Computed properties of LaScNi4In2 (P-6m2)

This crystal was built from LaYNi4In2 (P-6m2) by replacing Y by Sc.

Method
The geometry is from r2SCAN (500 eV cutoff) under symmetry constraints. Values from the hybrid HSE06 and PBEsol follow a separate relaxation.

Computing times, on virtual CPUs of a shared AMD EPYC server
Method | k-points | One run
r2SCAN | 10×10×5 | 75 s on 1 CPU
PBEsol | 10×10×5 | 45 s on 1 CPU
r2SCAN+rVV10+SOC | 10×10×5 | 83 s on 2 CPUs
HSE06 | 8×8×4 | 58 s on 6 CPUs
One run is the wall time to compute the 8-atom cell from scratch, at fixed geometry with those k-points, plus any analysis of its bands, orbitals and charges, which differs between methods.

The properties listed below are for a state with no moment on Ni. The resistivity is only the part that phonons cause in a perfect, ordered crystal, by the Boltzmann equation with harmonic phonons and no thermal expansion. In tests, half of 74 compounds measured 1.1 to 2 times r2SCAN's value, or 1.2 to 2.1 times PBEsol's, in part from their defects. A quarter measured more, carbides often several times as much, and a few about a third less than was computed. The mean over directions is the inverse of the mean conductivity, and is near a polycrystal's value. HSE06 tends to make a metal's bands too wide and its moments too large, so a GGA is often nearer to measurement.

Properties
Property | Method and value
Formation energy (eV/atom) | r2SCAN gives −0.374, HSE06 gives −0.414, PBEsol gives −0.378
Volume per atom (Å³) | r2SCAN gives 17.72, HSE06 gives 17.80, PBEsol gives 17.20
Resistivity from phonons at 300 K (mean over directions), in μΩ cm | r2SCAN gives 26.5, PBEsol gives 26.2
Bulk modulus (GPa) | HSE06 gives 92, PBEsol gives 98

It has no band gap in r2SCAN. It has none in HSE06 either.

Stability
At 0 K, r2SCAN finds no imaginary vibration in a supercell of 256 atoms.

Structure
data_LaScNi4In2
_symmetry_space_group_name_H-M 'P-6m2'
_symmetry_Int_Tables_number 187
_cell_length_a 4.383
_cell_length_b 4.383
_cell_length_c 8.52
_cell_angle_alpha 90
_cell_angle_beta 90
_cell_angle_gamma 120
loop_
_atom_site_label
_atom_site_fract_x
_atom_site_fract_y
_atom_site_fract_z
Ni1 0.6667 0.3333 0.3477
Ni2 0 0 0.2018
Sc1 0 0 0.5
In1 0.3333 0.6667 0.279
La1 0.6667 0.3333 0